Relaxed structures: MoSTe

In a sheet of MoSTe, a fraction x of the Mo atoms was replaced by W. Every composition used one cell of 9 atoms with 3 of these sites, and the atoms and the in-plane lattice relaxed.

A sheet of Mo2WS3Te3, relaxed in PBE (VASP):
9
Lattice="0 5.8327 0 -5.0512 -2.9163 0 0 0 16.3819" pbc="T T F"
Te -3.366 -1.943 6.501
Te -1.685 0.973 6.501
Te 0 3.887 6.501
Mo -3.367 0 8.4
W 0 0 8.425
Mo -1.684 2.916 8.4
S -3.374 -1.948 9.881
S -1.678 0.969 9.881
S 0 3.895 9.881

A sheet of MoW2S3Te3, relaxed in PBE (VASP):
9
Lattice="0 5.8328 0 -5.0514 -2.9164 0 0 0 16.3862" pbc="T T F"
Te -3.368 -1.942 6.5
Te -5.049 0.971 6.5
Te -1.686 0.971 6.5
Mo -3.368 0 8.396
W 0 0 8.417
W -1.684 2.916 8.417
S -1.677 0.976 9.886
S -3.368 3.881 9.886
S -0.007 3.892 9.886

A sheet of WSTe, relaxed in PBE (VASP):
9
Lattice="0 5.83 0 -5.0489 -2.915 0 0 0 16.3906" pbc="T T F"
Te -3.366 -1.943 6.499
Te -1.683 0.972 6.499
Te 0 3.887 6.499
W -3.366 0 8.412
W 0 0 8.412
W -1.683 2.915 8.412
S -3.366 -1.943 9.893
S -1.683 0.972 9.893
S 0 3.887 9.893
